Relaxed structures: PtPdTeSe3

Films of PtPdTeSe3 with (010) faces were cut to different thicknesses. Each has the bulk's composition, and bare surfaces. Indices refer to the conventional cell of the ordered crystal (Pc). The in-plane lattice was held at the bulk's, and all atoms relaxed.

PtPdTeSe3 (Pc), relaxed in PBEsol:
{"group": "Pc", "cell": {"a": 7.428, "b": 5.905, "c": 6.031, "beta": 90.57}, "sites": [["Pd", "2a", 0.5021, 0.2521, 0.4936], ["Pt", "2a", 0.9897, 0.2441, 0.0008], ["Se", "2a", 0.4158, 0.1355, 0.8743], ["Se", "2a", 0.5987, 0.3658, 0.1162], ["Se", "2a", 0.8854, 0.13, 0.629], ["Te", "2a", 0.1082, 0.3595, 0.3862]]}

The (010) surface of PtPdTeSe3 (Pc), 6.0 Å film, relaxed in PBEsol:
12
Lattice="6.0309 0.039 0 -0.1172 7.4293 0 0 0 17.3648" pbc="T T F"
Se 3.996 3.691 5.901
Te 4.964 1.155 6.613
Pd 5.868 3.442 7.421
Se 2.231 3.048 7.545
Se 0.882 6.626 7.628
Pt 2.874 0.747 8.169
Pt 5.889 0.767 9.195
Se 3.898 6.646 9.737
Se 5.246 3.067 9.82
Pd 2.852 3.423 9.944
Te 1.949 1.136 10.752
Se 0.981 3.672 11.464

The (010) surface of PtPdTeSe3 (Pc), 12.0 Å film, relaxed in PBEsol:
24
Lattice="6.0309 0.039 0 -0.1172 7.4293 0 0 0 23.3502" pbc="T T F"
Se 3.926 4.119 6.218
Te 5.055 1.427 6.644
Pd 5.926 3.656 7.494
Se 2.263 3.145 7.8
Se 0.669 7.044 7.801
Pt 2.951 0.808 7.929
Se 3.701 6.319 9.259
Se 5.215 2.842 9.797
Pt 5.919 6.964 10.137
Pd 2.972 3.744 10.163
Te 2.309 0.406 10.857
Se 0.607 4.375 10.888
Te 5.325 0.425 12.493
Se 3.623 4.395 12.463
Pd -0.044 3.724 13.187
Pt 2.904 6.945 13.214
Se 2.2 2.822 13.554
Se 0.686 6.299 14.092
Pt 5.966 0.828 15.421
Se 3.685 7.063 15.549
Se 5.278 3.164 15.55
Pd 2.911 3.637 15.856
Te 2.04 1.408 16.706
Se 0.91 4.099 17.132

The (010) surface of PtPdTeSe3 (Pc), 18.0 Å film, relaxed in PBEsol:
36
Lattice="6.0309 0.039 0 -0.1172 7.4293 0 0 0 29.3356" pbc="T T F"
Te 5.232 1.452 6.666
Se 4.023 5.022 6.888
Pd 5.922 3.749 7.522
Se 2.274 3.339 7.821
Pt 3.051 1.043 7.908
Se 0.792 7.224 7.851
Se 3.688 6.492 9.186
Se 5.198 2.769 9.71
Pt 5.844 7.295 10.105
Pd 2.893 3.426 10.277
Te 2.271 0.569 10.945
Se 0.599 4.239 10.925
Te 5.264 0.487 12.532
Se 3.594 4.226 12.504
Pd 5.914 3.63 13.221
Pt 2.869 6.955 13.225
Se 2.167 2.849 13.869
Se 0.617 6.222 13.87
Se 5.183 2.869 15.467
Se 3.633 6.242 15.466
Pd 2.899 3.611 16.114
Pt 5.885 6.974 16.11
Te 2.248 0.468 16.803
Se 0.578 4.207 16.831
Te 5.286 0.589 18.391
Se 3.615 4.258 18.411
Pd 5.909 3.445 19.059
Pt 2.828 7.275 19.23
Se 2.182 2.75 19.626
Se 0.672 6.472 20.15
Pt 0.035 1.023 21.428
Se 5.29 3.358 21.514
Se 3.807 7.243 21.485
Pd 2.906 3.729 21.814
Se 1.007 5.002 22.448
Te 2.216 1.433 22.67
